Relaxed structures: Rh10SnGe5

Biaxial strain was applied to Rh10SnGe5 in the (001) plane. Positive strain is tensile. Indices refer to the conventional cell of the ordered crystal (Pm). The atoms and the rest of the lattice relaxed, so that the only stress is the imposed one.

Rh10SnGe5 (Pm), -3% biaxial strain in the (001) plane, relaxed in r2SCAN:
{"group": "Pm", "cell": {"a": 5.37, "b": 3.874, "c": 10.901, "beta": 92.57}, "sites": [["Ge", "1a", 0.0017, 0, 0.5027], ["Ge", "1a", 0.5159, 0, 0.0006], ["Ge", "1b", 0.1125, 0.5, 0.843], ["Ge", "1b", 0.3917, 0.5, 0.3399], ["Ge", "1b", 0.6006, 0.5, 0.652], ["Rh", "1a", 0.03, 0, 0.9832], ["Rh", "1a", 0.1346, 0, 0.2886], ["Rh", "1a", 0.3629, 0, 0.78], ["Rh", "1a", 0.4893, 0, 0.5062], ["Rh", "1a", 0.6219, 0, 0.2335], ["Rh", "1a", 0.8503, 0, 0.7167], ["Rh", "1b", 0.1594, 0.5, 0.6146], ["Rh", "1b", 0.3496, 0.5, 0.1036], ["Rh", "1b", 0.6745, 0.5, 0.8908], ["Rh", "1b", 0.8223, 0.5, 0.4007], ["Sn", "1b", 0.8826, 0.5, 0.1439]]}

Rh10SnGe5 (Pm), -3% biaxial strain in the (001) plane, relaxed in PBEsol:
{"group": "Pm", "cell": {"a": 5.305, "b": 3.881, "c": 10.792, "beta": 92.08}, "sites": [["Ge", "1a", 0.0019, 0, 0.5025], ["Ge", "1a", 0.5158, 0, 0.0006], ["Ge", "1b", 0.1252, 0.5, 0.8454], ["Ge", "1b", 0.3784, 0.5, 0.3442], ["Ge", "1b", 0.6149, 0.5, 0.6486], ["Rh", "1a", 0.0294, 0, 0.9825], ["Rh", "1a", 0.124, 0, 0.2843], ["Rh", "1a", 0.3699, 0, 0.7759], ["Rh", "1a", 0.4906, 0, 0.5064], ["Rh", "1a", 0.6134, 0, 0.2374], ["Rh", "1a", 0.8601, 0, 0.7201], ["Rh", "1b", 0.1647, 0.5, 0.6133], ["Rh", "1b", 0.3453, 0.5, 0.1041], ["Rh", "1b", 0.6759, 0.5, 0.8899], ["Rh", "1b", 0.8184, 0.5, 0.402], ["Sn", "1b", 0.8724, 0.5, 0.143]]}

Rh10SnGe5 (Pm), -1.5% biaxial strain in the (001) plane, relaxed in r2SCAN:
{"group": "Pm", "cell": {"a": 5.453, "b": 3.934, "c": 10.654, "beta": 92.8}, "sites": [["Ge", "1a", 0.0047, 0, 0.5028], ["Ge", "1a", 0.5204, 0, 0.0003], ["Ge", "1b", 0.1155, 0.5, 0.8462], ["Ge", "1b", 0.3915, 0.5, 0.3382], ["Ge", "1b", 0.6028, 0.5, 0.6494], ["Rh", "1a", 0.0283, 0, 0.9856], ["Rh", "1a", 0.1343, 0, 0.2867], ["Rh", "1a", 0.3632, 0, 0.7802], ["Rh", "1a", 0.4826, 0, 0.5058], ["Rh", "1a", 0.6189, 0, 0.2326], ["Rh", "1a", 0.8496, 0, 0.7162], ["Rh", "1b", 0.1626, 0.5, 0.6158], ["Rh", "1b", 0.3468, 0.5, 0.0997], ["Rh", "1b", 0.6793, 0.5, 0.8904], ["Rh", "1b", 0.8169, 0.5, 0.4042], ["Sn", "1b", 0.8827, 0.5, 0.146]]}

Rh10SnGe5 (Pm), -1.5% biaxial strain in the (001) plane, relaxed in PBEsol:
{"group": "Pm", "cell": {"a": 5.387, "b": 3.941, "c": 10.564, "beta": 92.53}, "sites": [["Ge", "1a", 0.0032, 0, 0.5026], ["Ge", "1a", 0.5193, 0, 0.0003], ["Ge", "1b", 0.1255, 0.5, 0.8481], ["Ge", "1b", 0.3811, 0.5, 0.3423], ["Ge", "1b", 0.6136, 0.5, 0.6469], ["Rh", "1a", 0.0278, 0, 0.9851], ["Rh", "1a", 0.1277, 0, 0.2837], ["Rh", "1a", 0.3675, 0, 0.7769], ["Rh", "1a", 0.4841, 0, 0.5054], ["Rh", "1a", 0.6139, 0, 0.2353], ["Rh", "1a", 0.8559, 0, 0.719], ["Rh", "1b", 0.1663, 0.5, 0.6144], ["Rh", "1b", 0.3443, 0.5, 0.1006], ["Rh", "1b", 0.6797, 0.5, 0.8898], ["Rh", "1b", 0.8149, 0.5, 0.4047], ["Sn", "1b", 0.8749, 0.5, 0.1449]]}

Rh10SnGe5 (Pm), +1.5% biaxial strain in the (001) plane, relaxed in r2SCAN:
{"group": "Pm", "cell": {"a": 5.62, "b": 4.054, "c": 10.262, "beta": 92.84}, "sites": [["Ge", "1a", 0.0115, 0, 0.5025], ["Ge", "1a", 0.5297, 0, 0.9989], ["Ge", "1b", 0.1152, 0.5, 0.8508], ["Ge", "1b", 0.3945, 0.5, 0.3367], ["Ge", "1b", 0.603, 0.5, 0.6458], ["Rh", "1a", 0.0202, 0, 0.9885], ["Rh", "1a", 0.1388, 0, 0.2827], ["Rh", "1a", 0.3594, 0, 0.7802], ["Rh", "1a", 0.4715, 0, 0.5053], ["Rh", "1a", 0.6187, 0, 0.232], ["Rh", "1a", 0.8458, 0, 0.715], ["Rh", "1b", 0.1688, 0.5, 0.6168], ["Rh", "1b", 0.3433, 0.5, 0.0931], ["Rh", "1b", 0.6852, 0.5, 0.8891], ["Rh", "1b", 0.8078, 0.5, 0.4121], ["Sn", "1b", 0.8866, 0.5, 0.1505]]}

Rh10SnGe5 (Pm), +1.5% biaxial strain in the (001) plane, relaxed in PBEsol:
{"group": "Pm", "cell": {"a": 5.552, "b": 4.061, "c": 10.193, "beta": 92.63}, "sites": [["Ge", "1a", 0.0073, 0, 0.5018], ["Ge", "1a", 0.5233, 0, 0.9992], ["Ge", "1b", 0.1213, 0.5, 0.851], ["Ge", "1b", 0.3847, 0.5, 0.3427], ["Ge", "1b", 0.6111, 0.5, 0.6451], ["Rh", "1a", 0.0247, 0, 0.9878], ["Rh", "1a", 0.1362, 0, 0.2804], ["Rh", "1a", 0.3614, 0, 0.7767], ["Rh", "1a", 0.476, 0, 0.5046], ["Rh", "1a", 0.6182, 0, 0.2341], ["Rh", "1a", 0.8498, 0, 0.7176], ["Rh", "1b", 0.1716, 0.5, 0.6136], ["Rh", "1b", 0.343, 0.5, 0.0967], ["Rh", "1b", 0.6835, 0.5, 0.8901], ["Rh", "1b", 0.8079, 0.5, 0.4105], ["Sn", "1b", 0.8799, 0.5, 0.1481]]}

Rh10SnGe5 (Pm), +3% biaxial strain in the (001) plane, relaxed in r2SCAN:
{"group": "Pm", "cell": {"a": 5.703, "b": 4.114, "c": 10.082, "beta": 92.09}, "sites": [["Ge", "1a", 0.016, 0, 0.502], ["Ge", "1a", 0.5332, 0, 0.997], ["Ge", "1b", 0.11, 0.5, 0.8524], ["Ge", "1b", 0.4001, 0.5, 0.3373], ["Ge", "1b", 0.5998, 0.5, 0.6452], ["Rh", "1a", 0.0066, 0, 0.9911], ["Rh", "1a", 0.1482, 0, 0.2807], ["Rh", "1a", 0.3489, 0, 0.7816], ["Rh", "1a", 0.4689, 0, 0.5039], ["Rh", "1a", 0.6281, 0, 0.2303], ["Rh", "1a", 0.8401, 0, 0.7138], ["Rh", "1b", 0.1723, 0.5, 0.6157], ["Rh", "1b", 0.343, 0.5, 0.0906], ["Rh", "1b", 0.6845, 0.5, 0.8873], ["Rh", "1b", 0.8057, 0.5, 0.4166], ["Sn", "1b", 0.8944, 0.5, 0.1545]]}

Rh10SnGe5 (Pm), +3% biaxial strain in the (001) plane, relaxed in PBEsol:
{"group": "Pm", "cell": {"a": 5.634, "b": 4.121, "c": 10.016, "beta": 92.18}, "sites": [["Ge", "1a", 0.0093, 0, 0.5008], ["Ge", "1a", 0.5222, 0, 0.9982], ["Ge", "1b", 0.1159, 0.5, 0.8515], ["Ge", "1b", 0.3871, 0.5, 0.3449], ["Ge", "1b", 0.6085, 0.5, 0.6455], ["Rh", "1a", 0.02, 0, 0.9892], ["Rh", "1a", 0.145, 0, 0.2783], ["Rh", "1a", 0.3542, 0, 0.7765], ["Rh", "1a", 0.4744, 0, 0.5034], ["Rh", "1a", 0.6267, 0, 0.233], ["Rh", "1a", 0.8455, 0, 0.717], ["Rh", "1b", 0.1756, 0.5, 0.6112], ["Rh", "1b", 0.3429, 0.5, 0.0961], ["Rh", "1b", 0.6831, 0.5, 0.8906], ["Rh", "1b", 0.8047, 0.5, 0.4137], ["Sn", "1b", 0.8849, 0.5, 0.1502]]}

Rh10SnGe5 (Pm), +3% biaxial strain in the (001) plane, other dimensions held, relaxed in r2SCAN:
{"group": "Pm", "cell": {"a": 5.703, "b": 4.114, "c": 10.444, "beta": 93.0}, "sites": [["Ge", "1a", 0.0165, 0, 0.5049], ["Ge", "1a", 0.5411, 0, 0.9961], ["Ge", "1b", 0.1093, 0.5, 0.853], ["Ge", "1b", 0.4071, 0.5, 0.3267], ["Ge", "1b", 0.5949, 0.5, 0.6437], ["Rh", "1a", 0.0024, 0, 0.991], ["Rh", "1a", 0.1474, 0, 0.2884], ["Rh", "1a", 0.3478, 0, 0.7849], ["Rh", "1a", 0.4689, 0, 0.5095], ["Rh", "1a", 0.6238, 0, 0.2266], ["Rh", "1a", 0.8392, 0, 0.7137], ["Rh", "1b", 0.163, 0.5, 0.622], ["Rh", "1b", 0.3464, 0.5, 0.0854], ["Rh", "1b", 0.6829, 0.5, 0.8821], ["Rh", "1b", 0.807, 0.5, 0.4148], ["Sn", "1b", 0.9025, 0.5, 0.1571]]}

Rh10SnGe5 (Pm), +3% biaxial strain in the (001) plane, other dimensions held, relaxed in PBEsol:
{"group": "Pm", "cell": {"a": 5.634, "b": 4.121, "c": 10.37, "beta": 92.79}, "sites": [["Ge", "1a", 0.0114, 0, 0.5032], ["Ge", "1a", 0.5282, 0, 0.9979], ["Ge", "1b", 0.1159, 0.5, 0.8517], ["Ge", "1b", 0.3947, 0.5, 0.3361], ["Ge", "1b", 0.6044, 0.5, 0.645], ["Rh", "1a", 0.0182, 0, 0.9879], ["Rh", "1a", 0.1413, 0, 0.2838], ["Rh", "1a", 0.3561, 0, 0.7794], ["Rh", "1a", 0.4727, 0, 0.5065], ["Rh", "1a", 0.621, 0, 0.2309], ["Rh", "1a", 0.8444, 0, 0.7159], ["Rh", "1b", 0.1676, 0.5, 0.6178], ["Rh", "1b", 0.3449, 0.5, 0.0928], ["Rh", "1b", 0.6829, 0.5, 0.8877], ["Rh", "1b", 0.8081, 0.5, 0.4123], ["Sn", "1b", 0.8882, 0.5, 0.1511]]}
